ZrTiV10 (C2/m)

ZrTiV10 was modelled from TiV5 (Cmmm) by replacing 50% of the Ti by Zr in an ordered pattern.

Structure relaxed by r2SCAN in a DFT program. Relaxed separately: the hybrid HSE06, PBEsol and the machine-learned potential PET-OMat-S.

Computing times, on virtual CPUs of a shared AMD EPYC server
Method | k-points | One run
r2SCAN | 6×6×5 | 90 s on 1 CPU
PBEsol | 6×6×5 | 56 s on 1 CPU
r2SCAN+SOC | 6×6×5 | 68 s on 4 CPUs
HSE06 | 6×6×5 | 72 s on 6 CPUs
PET-OMat-S | n/a | under 1 s on 1 CPU
PBEsol+DMFT (w2dynamics) | 8×8×6 | not given
One run is the wall time to compute the 12-atom cell from scratch, at fixed geometry with those k-points, plus any analysis of its bands, orbitals and charges, which differs between methods. DMFT's k-points and times are for primitive cells, which can have fewer atoms, and one run covers its bands and all the iterations of its loop.

HSE06 tends to make a metal's bands too wide and its moments too large, so a GGA is often nearer to measurement. The density of states is a broadened average over interpolated bands, and can be 20% or more from the value at the Fermi level itself.

data_ZrTiV10
_symmetry_space_group_name_H-M 'C2/m'
_symmetry_Int_Tables_number 12
_cell_length_a 8.862
_cell_length_b 6.109
_cell_length_c 6.741
_cell_angle_alpha 90
_cell_angle_beta 109.26
_cell_angle_gamma 90
loop_
_atom_site_label
_atom_site_fract_x
_atom_site_fract_y
_atom_site_fract_z
Zr1 0 0 0
Ti1 0 0.5 0
V1 0.25 0.25 0
V2 0.1694 0 0.6658
V3 0.3361 0 0.3344
V4 0.0902 0.2577 0.3624

At 0 K, r2SCAN finds it unstable, with imaginary vibration at the zone centre (down to 94i cm⁻¹). In r2SCAN it is unstable against its elements.

Formation energy (eV/atom): r2SCAN gives 0.107, HSE06 gives 0.109, PBEsol gives 0.095, PET-OMat-S gives 0.092
Volume per atom (Å³): r2SCAN gives 14.35, HSE06 gives 14.24, PBEsol gives 13.95, PET-OMat-S gives 14.54
Bulk modulus (GPa): PBEsol gives 167, PET-OMat-S gives 140
Density of states within 0.4 eV of E_F (states/eV per atom): r2SCAN gives 1.57, HSE06 gives 1.09, PBEsol gives 1.63
Shear modulus (GPa): PBEsol gives 24, PET-OMat-S gives 18
Debye temperature from elasticity (K): PBEsol gives 269, PET-OMat-S gives 234

It has no band gap in r2SCAN, and the states at the Fermi level are mainly V d. It has none in HSE06 either. Dynamical mean-field theory (PBEsol+DMFT in w2dynamics; U = 3.7 eV and J = 0.57 eV on Ti d; U = 4.9 eV and J = 0.64 eV on V d) describes the paramagnet at 600 K. Such results depend on U and J. The paramagnet is a Fermi liquid. It has a mass enhancement of 1.4 and no large unscreened d moment.